YCo9In2 (P4/mbm)

The starting structure is that of YNi9In2 (P4/mbm), with Ni replaced by Co.

VASP relaxed the atoms and the lattice in PBE, with PBE PAW potentials (Co, Y_sv, In_d), a 520 eV cutoff, Gaussian smearing of 0.1 eV and 3×3×6 k-points along the computed cell's own vectors. The spins are collinear and spin–orbit coupling is left out, so no moment has an orbital part. An atom's moment is the part within a sphere round it, so the atoms' moments needn't add up to the cell's. In a test, such moments on V to Ni lay typically 0.2 to 0.4 μB from measured ordered moments.

Computing times, on virtual CPUs of a shared server
Method | k-points | Work | Runs | Total CPU time
PBE (VASP) | 3×3×6 | 1 cell of 24 atoms, relaxed | 2 | 76 min
A total includes any relaxation, mostly from another method's geometry, and further runs for band edges, spin states, other properties or references, whose cells and meshes can differ.

The PBE formation energy is against the pure elements, each relaxed by the same method, and has no fitted corrections. In a test on known compounds, such values lay typically 0.05 eV per atom from measured enthalpies, and over 0.18 in one case of ten. It doesn't show whether the crystal is stable against other compounds.

The crystal is tetragonal (P4/mbm). Its 24-atom cell in JSON:
{"lattice_angstrom": [[8.2264, 0.0, 0.0], [0.0, 8.2264, 0.0], [0.0, 0.0, 4.8633]], "species": ["Co", "Co", "Co", "Co", "Co", "Co", "Co", "Co", "Co", "Co", "Co", "Co", "Co", "Co", "Co", "Co", "Co", "Co", "Y", "Y", "In", "In", "In", "In"], "fractional": [[0.5, 0.0, 0.5], [0.0, 0.5, 0.5], [0.705, 0.5695, 0.5], [0.295, 0.4305, 0.5], [0.205, 0.9305, 0.5], [0.795, 0.0695, 0.5], [0.4305, 0.705, 0.5], [0.5695, 0.295, 0.5], [0.0695, 0.205, 0.5], [0.9305, 0.795, 0.5], [0.8258, 0.3258, 0.7547], [0.1742, 0.6742, 0.7547], [0.3258, 0.1742, 0.7547], [0.6742, 0.8258, 0.7547], [0.1742, 0.6742, 0.2453], [0.8258, 0.3258, 0.2453], [0.6742, 0.8258, 0.2453], [0.3258, 0.1742, 0.2453], [0.5, 0.5, 0.0], [0.0, 0.0, 0.0], [0.626, 0.126, 0.0], [0.374, 0.874, 0.0], [0.126, 0.374, 0.0], [0.874, 0.626, 0.0]]}

Spin moments in μB, in the same order of atoms:
PBE: 1.50 1.50 1.45 1.45 1.45 1.45 1.45 1.45 1.45 1.45 1.32 1.32 1.32 1.32 1.32 1.32 1.32 1.32 −0.28 −0.28 −0.07 −0.07 −0.07 −0.07

Net spin moment of the 24-atom cell: PBE gives 23.59 μB
Formation energy: PBE gives −0.057 eV/atom
Volume: PBE gives 13.71 Å³ per atom

In PBE the state given has parallel spins, and no gap or one of under 0.1 eV. Its spins started with sizes of 2.5 μB on Co. The crystal was relaxed from a start with parallel spins. No other order was tried, so the true one is left open. The relaxation kept the symmetry of the atoms and their starting spins. Any distortions of under 0.02 Å were then averaged out.